Crystal record: Zr2Ga3Al3 (I-4m2)

The starting structure is that of ZrAl3 (I4/mmm), with half of the Al replaced by Ga in one ordered arrangement.

We optimised the atoms and lattice with plane-wave PBEsol in GPAW, keeping the symmetry. For comparison we relaxed it with the machine-learned potential PET-OMAD-S.

Computing times, on virtual CPUs of a shared server
Method | k-points | One run
PBEsol (GPAW) | 10×10×10 | 6.2 min on 8 CPUs
r2SCAN (VASP) | 10×10×10 | not given
PET-OMAD-S | n/a | under 1 s on 1 CPU
One run is the wall time to compute the 8-atom cell from scratch, at fixed geometry with those k-points, plus any analysis of its bands, orbitals and charges, which differs between methods.

The density of states is a broadened average over interpolated bands, and can be 20% or more from the value at the Fermi level itself.

Formation energy (eV/atom): PBEsol gives −0.536, PET-OMAD-S gives −0.526
Volume per atom (Å³): PBEsol gives 16.82, PET-OMAD-S gives 16.72
Bulk modulus (GPa): PET-OMAD-S gives 97
Density of states at E_F (states/eV per atom): PBEsol gives 0.25

It has no band gap in PBEsol, and the states at the Fermi level are mainly Zr d.

At 0 K, PET-OMAD-S finds no imaginary vibration in a supercell of 32 atoms.

Tetragonal, I-4m2 (No. 119), with a = 3.969 Å, c = 17.079 Å
Al 2c (0, 1/2, 1/4), 4e (0, 0, 0.3727)
Ga 4f (1/2, 0, 0.0003), 2d (1/2, 0, 1/4)
Zr 4e (0, 0, 0.1173)